Crystal record: Rb2FeZn4Sb4 (Cmcm)

The starting structure is that of Rb2Zn5Sb4 (Cmcm), with the Zn on one of its sites replaced by Fe.

Method
VASP relaxed the atoms and the lattice in PBE, with PBE PAW potentials (Fe_pv, Zn, Rb_sv, Sb), a 520 eV cutoff, Gaussian smearing of 0.1 eV and 4×4×2 k-points along the computed cell's own vectors. The spins are collinear and spin–orbit coupling is left out, so no moment has an orbital part. An atom's moment is the part within a sphere round it, so the atoms' moments needn't add up to the cell's. In a test, such moments on V to Ni lay typically 0.2 to 0.4 μB from measured ordered moments. In a test, a search of spin orders like the one below ended with antiparallel spins for three in four known antiferromagnets, and with parallel ones for seven in eight ferromagnets.

Computing times, on virtual CPUs of a shared server
Method | k-points | Work | Runs | Total CPU time
PBE (VASP) | 4×4×2 | 1 cell of 22 atoms, relaxed | 8 | 9.2 h
A total includes any relaxation, mostly from another method's geometry, and further runs for band edges, spin states, other properties or references, whose cells and meshes can differ.

The PBE formation energy is against the pure elements, each relaxed by the same method, and has no fitted corrections. In a test on known compounds, such values lay typically 0.05 eV per atom from measured enthalpies, and over 0.18 in one case of ten. It doesn't show whether the crystal is stable against other compounds.

Results
Property | Method and value
Net spin moment of the 22-atom cell | PBE gives 0.00 μB
Formation energy | PBE gives −0.123 eV/atom
Volume | PBE gives 26.77 Å³ per atom

In PBE the state given has antiparallel spins that cancel, and no gap or one of under 0.1 eV. Its spins started with sizes of 3 μB on Fe. The crystal was first relaxed from a start with parallel spins, and one other pattern of signs was then tried at that geometry. That lay 10 meV per atom of Fe below the first state, so it was relaxed in its turn and is the one given. The first had parallel spins, with a net moment of 6.79 μB for this cell. An order that wasn't tried may lie lower. The relaxation kept the symmetry of the atoms and their starting spins. Any distortions of under 0.02 Å were then averaged out.

Structure
The crystal is orthorhombic (Cmcm). Its 22-atom cell in POSCAR format:
Rb2FeZn4Sb4
1.0
6.3799 -3.6443 0
6.3799 3.6443 0
0 0 12.6673
Fe Zn Rb Sb
2 8 4 8
Direct
0.9993 0.0007 0.25
0.0007 0.9993 0.75
0.747 0.5283 0.25
0.5283 0.747 0.75
0.253 0.4717 0.75
0.4717 0.253 0.25
0.3283 0.6717 0.3884
0.6717 0.3283 0.6116
0.3283 0.6717 0.1116
0.6717 0.3283 0.8884
0.2283 0.2283 0.5
0.2283 0.2283 0
0.7717 0.7717 0.5
0.7717 0.7717 0
0.0708 0.6094 0.25
0.6094 0.0708 0.75
0.9292 0.3906 0.75
0.3906 0.9292 0.25
0.7334 0.2666 0.4007
0.2666 0.7334 0.5993
0.7334 0.2666 0.0993
0.2666 0.7334 0.9007

Spin moments in μB, in the same order of atoms:
PBE: 2.89 −2.89 0.01 −0.01 −0.01 0.01 −0.01 0.01 −0.01 0.01 0.00 0.00 0.00 0.00 0.04 −0.04 −0.04 0.04 0.03 −0.03 0.03 −0.03